Computed properties of CoPS (Pmn21)

The starting structure is a calculated one from the Alexandria database (agm002178945).

Our DFT code relaxed the cell in r2SCAN, with our DFT code's soft PAW datasets, plane waves to 500 eV, Gaussian smearing of 0.02 eV. That geometry also served for the hybrid HSE06 (VASP). A copy was also relaxed with PBEsol (our DFT code) and the machine-learned potential PET-OMat-S.

Computing times, on virtual CPUs of a shared AMD EPYC server
Method | k-points | One run
r2SCAN (our DFT code) | 8×6×5 | 47 s on 1 CPU
r2SCAN (VASP) | 8×6×5 | not given
PBEsol (our DFT code) | 8×6×5 | 31 s on 1 CPU
mBEEF (VASP) | 8×6×5 | not given
r2SCAN+rVV10 (our DFT code) | 8×6×5 | 36 s on 1 CPU
HISS (our DFT code) | 5×4×3 | 40 s on 1 CPU
HSE06 (VASP) | 5×4×3 | not given
HSE06 (our DFT code) | 5×4×3 | 33 s on 1 CPU
PET-OMat-S | n/a | under 1 s on 1 CPU
PBEsol+DMFT (w2dynamics) | 10×8×6 | not given
One run is the wall time to compute the 6-atom cell from scratch, at fixed geometry with those k-points, plus any analysis of its bands, orbitals and charges, which differs between methods. DMFT's k-points and times are for primitive cells, which can have fewer atoms, and one run covers its bands and all the iterations of its loop.

The properties listed below are for a state with no moment on Co. The formation energy's elemental references include orthorhombic P and the S8 molecule.

The crystal is orthorhombic (Pmn21). Its primitive cell in POSCAR format:
CoPS
1.0
3.373 0 0
0 4.4395 0
0 0 5.3899
P S Co
2 2 2
Direct
0 0.0481 0.3784
0.5 0.9519 0.8784
0 0.4423 0.6184
0.5 0.5577 0.1184
0 0.2449 0
0.5 0.7551 0.5

Co has 3 P at 2.22 to 2.23 and 3 S at 2.24 to 2.28 Å.

Property | Method and value
Band gap (eV) | r2SCAN gives 0.38, HSE06 gives 1.14, PBEsol gives 0.10
Formation energy (eV/atom) | r2SCAN gives −0.632, PBEsol gives −0.719, PET-OMat-S gives −0.565
Volume per atom (Å³) | r2SCAN gives 13.45, PBEsol gives 13.04, PET-OMat-S gives 13.60
Bulk modulus (GPa) | PBEsol gives 175, PET-OMat-S gives 145
Harmonic-mean electron mass (m_e) | r2SCAN gives 0.746
Harmonic-mean hole mass (m_e) | r2SCAN gives 0.38
Shear modulus (GPa) | PBEsol gives 126, PET-OMat-S gives 104
Debye temperature from elasticity (K) | PBEsol gives 689, PET-OMat-S gives 630

In r2SCAN the gap is indirect; the conduction edge is mainly Co d. The hybrid HISS in our DFT code disagrees on the band gap, giving 1.62 eV. Dynamical mean-field theory (PBEsol+DMFT in w2dynamics; U = 7.3 eV and J = 0.88 eV on Co d; a static U of 2 eV on P p and 3 eV on S p) describes the paramagnet at 600 K. Such results depend on U and J, and a gap is typically 0.6 eV off. The paramagnet is an insulator, whose states are 54% Co d just below the gap and 58% just above. It has a gap of about 0.3 eV and no large unscreened d moment.

At 0 K, PBEsol finds no imaginary vibration at the zone centre.